Crystal record: LuRu3Si2 (P6/mmm)

LuRu3Si2 was modelled from ThRu3Si2 (P6/mmm) by replacing Th by Lu.

We optimised the atoms and lattice with plane-wave PBEsol in our DFT code, keeping the symmetry. For comparison we relaxed it with the machine-learned potential PET-MAD-S 1.6.

Computing times, on virtual CPUs of a shared Intel Xeon (Granite Rapids) server
Method | k-points | One run
PBEsol (our DFT code) | 8×8×11 | 46 s on 1 CPU
SCAN (VASP) | 8×8×11 | not given
PET-MAD-S 1.6 | n/a | under 1 s on 1 CPU
One run is the wall time to compute the 6-atom cell from scratch, at fixed geometry with those k-points, plus any analysis of its bands, orbitals and charges, which differs between methods.

A machine-learned potential finds that this structure, once disturbed, distorts and gains at least 28 meV per atom. PBEsol: This metal's phonons change too much with the k-mesh or smearing to give. The density of states is a broadened average over interpolated bands, and can be 20% or more from the value at the Fermi level itself.

The crystal is hexagonal (P6/mmm). Its primitive cell in POSCAR format:
LuRu3Si2
1.0
-4.7124 0 2.7207
4.7124 0 2.7207
0 3.6204 0
Si Ru Lu
2 3 1
Direct
0.6667 0.3333 0
0.3333 0.6667 0
0.5 0.5 0.5
0.5 0 0.5
0 0.5 0.5
0 0 0

Formation energy (eV/atom): PBEsol gives −0.634, PET-MAD-S 1.6 gives −0.656
Volume per atom (Å³): PBEsol gives 15.47, PET-MAD-S 1.6 gives 15.51
Bulk modulus (GPa): PBEsol gives 204, PET-MAD-S 1.6 gives 198
Density of states at E_F (states/eV per atom): PBEsol gives 0.79
Shear modulus (GPa): PBEsol gives 88, PET-MAD-S 1.6 gives 101
Debye temperature from elasticity (K): PBEsol gives 405, PET-MAD-S 1.6 gives 434

It has no band gap in PBEsol, and the states at the Fermi level are mainly Ru d. With 11×11×14 k-points in place of 8×8×11, PBEsol gives a density of states at E_F of 0.89 states/eV per atom.

At 0 K, PBEsol finds it unstable, with imaginary vibration at the zone centre (down to 47i cm⁻¹).